Ta2NbC3 (P-3m1)

The starting structure is that of TaC (Fm-3m), with 1/3 of the Ta replaced by Nb in one ordered arrangement.

How was it computed?
PBE: plane-wave DFT, gave the structure
MACE-MPA-0: machine-learned potential, relaxed for itself
r2SCAN+D3(BJ): meta-GGA DFT, relaxed for itself

Computing times, on virtual CPUs of a shared Intel Xeon (Granite Rapids) server
Method | k-points | One run
PBE | 13×13×5 | 21 s on 1 CPU
r2SCAN+D3(BJ) | 13×13×5 | 16 s on 1 CPU
MACE-MPA-0 | n/a | under 1 s on 1 CPU
One run is the wall time to compute the 6-atom cell from scratch, at fixed geometry with those k-points, plus any analysis of its bands, orbitals and charges, which differs between methods.

The density of states is a broadened average over interpolated bands, and can be 20% or more from the value at the Fermi level itself. The formation energy's elemental references include diamond-cubic C.

Where are the atoms?
The crystal is trigonal (P-3m1). Its primitive cell in POSCAR format:
Ta2NbC3
1.0
3.1663 0 0
-1.5832 2.7421 0
0 0 7.7627
C Nb Ta
3 1 2
Direct
0.3333 0.6667 0.1691
0 0 0.5
0.6667 0.3333 0.8309
0 0 0
0.3333 0.6667 0.6678
0.6667 0.3333 0.3322

What does the calculation predict?
Method | Formation energy (eV/atom) | Volume per atom (Å³) | Bulk modulus (GPa) | Density of states at E_F (states/eV per atom)
PBE | −0.649 | 11.23 | n/a | 0.30
MACE-MPA-0 | −0.612 | 11.27 | 367 | n/a
r2SCAN+D3(BJ) | −0.744 | 11.05 | n/a | 0.28

It has no band gap in PBE, and the states at the Fermi level are mainly Ta d and Nb d. With 18×18×6 k-points in place of 13×13×5, PBE gives a density of states at E_F of 0.33 states/eV per atom.

What is known of its stability?
At 0 K, MACE-MPA-0 finds no imaginary vibration in a supercell of 24 atoms.